Relaxed structures: MgIrP2

Hydrostatic pressure was applied to MgIrP2. The atoms and the lattice relaxed at each pressure.

MgIrP2 (R3m), at 1 GPa, relaxed in PBE (VASP):
{"group": "R3m", "cell": {"a": 3.856, "c": 19.341}, "sites": [["Ir", "3a", 0, 0, 0.004], ["Mg", "3a", 0, 0, 0.4963], ["P", "3a", 0, 0, 0.3621], ["P", "3a", 0, 0, 0.8876]]}

MgIrP2 (R3m), at 2 GPa, relaxed in PBE (VASP):
{"group": "R3m", "cell": {"a": 3.845, "c": 19.252}, "sites": [["Ir", "3a", 0, 0, 0.0042], ["Mg", "3a", 0, 0, 0.4961], ["P", "3a", 0, 0, 0.3623], ["P", "3a", 0, 0, 0.8875]]}

MgIrP2 (R3m), at 3 GPa, relaxed in PBE (VASP):
{"group": "R3m", "cell": {"a": 3.834, "c": 19.167}, "sites": [["Ir", "3a", 0, 0, 0.9956], ["Mg", "3a", 0, 0, 0.5041], ["P", "3a", 0, 0, 0.1127], ["P", "3a", 0, 0, 0.6376]]}
